Relaxed structures: Sn5STe4

In Sn5STe4 at 1.5 GPa, every Sn atom was replaced by Ge or Hg. Each began in the structure of Sn5STe4, and the atoms and the lattice relaxed at 1.5 GPa within its symmetry.

Hg5STe4 (I4/mmm), at 1.5 GPa, relaxed in PBE (VASP):
{"group": "I4/mmm", "cell": {"a": 4.238, "c": 30.142}, "sites": [["Hg", "2a", 0, 0, 0], ["Hg", "4e", 0, 0, 0.2017], ["Hg", "4e", 0, 0, 0.4092], ["S", "2b", 0, 0, 0.5], ["Te", "4e", 0, 0, 0.0944], ["Te", "4e", 0, 0, 0.3042]]}
